Crystal record: Ti2NbGa (Fm-3m)

Ti2NbGa was modelled from Ti2NbIn (Fm-3m) by replacing In by Ga.

We optimised the atoms and lattice with plane-wave r2SCAN in our DFT code, keeping the symmetry. For comparison we relaxed it with PBEsol (our DFT code).

Computing times, on virtual CPUs of a shared AMD EPYC server
Method | k-points | One run
r2SCAN (our DFT code) | 11×11×11 | 23 s on 1 CPU
PBEsol (our DFT code) | 11×11×11 | 13 s on 1 CPU
rMS-RPBEl (VASP) | 11×11×11 | not given
HSE06 (our DFT code) | 9×9×9 | 42 s on 4 CPUs
PBEsol+DMFT (w2dynamics) | 16×16×16 | not given
One run is the wall time to compute the 4-atom cell from scratch, at fixed geometry with those k-points, plus any analysis of its bands, orbitals and charges, which differs between methods. DMFT's k-points and times are for primitive cells, which can have fewer atoms, and one run covers its bands and all the iterations of its loop.

The plasma energy is the unscreened one, from the bands' slopes on the Fermi surface, which was sampled on a fine grid of its own, and not on the k-mesh. It is not the plasmon's energy, which is shifted by transitions between bands. Among metals that have been measured, Drude fits to optical data mostly come within 10% of such values for simple and noble metals. They are up to about 40% lower for transition metals and their compounds, and lower still for strongly correlated ones. The resistivity is only the part that phonons cause in a perfect, ordered crystal, by the Boltzmann equation with harmonic phonons and no thermal expansion. In tests, half of 74 compounds measured 1.1 to 2 times r2SCAN's value, or 1.2 to 2.1 times PBEsol's, in part from their defects. A quarter measured more, carbides often several times as much, and a few about a third less than was computed.

The crystal is cubic (Fm-3m). Its primitive cell in extended XYZ format, in Å:
4
Lattice="0 3.1957 3.1957 3.1957 0 3.1957 3.1957 3.1957 0" pbc="T T T"
Ti 1.598 1.598 1.598
Ti 4.794 4.794 4.794
Nb 0 0 0
Ga 3.196 3.196 3.196

At 0 K, r2SCAN finds no imaginary vibration in a supercell of 256 atoms.

Property | r2SCAN | PBEsol
Formation energy (eV/atom) | −0.294 | −0.286
Volume per atom (Å³) | 16.32 | 15.92
Resistivity from phonons at 300 K (mean over directions), in μΩ cm | 25.0 | 26.3
Drude plasma energy (mean over directions), in eV | 4.65 | 4.55

It has no band gap in r2SCAN, and the states at the Fermi level are mainly Ti d and Nb d. It has none in HSE06 either. Dynamical mean-field theory (PBEsol+DMFT in w2dynamics; U = 3 eV and J = 0.48 eV on Nb d; U = 3.7 eV and J = 0.57 eV on Ti d) describes the paramagnet at 600 K. Such results depend on U and J. The paramagnet is a Fermi liquid. It has a mass enhancement of 1.2 and no large unscreened d moment.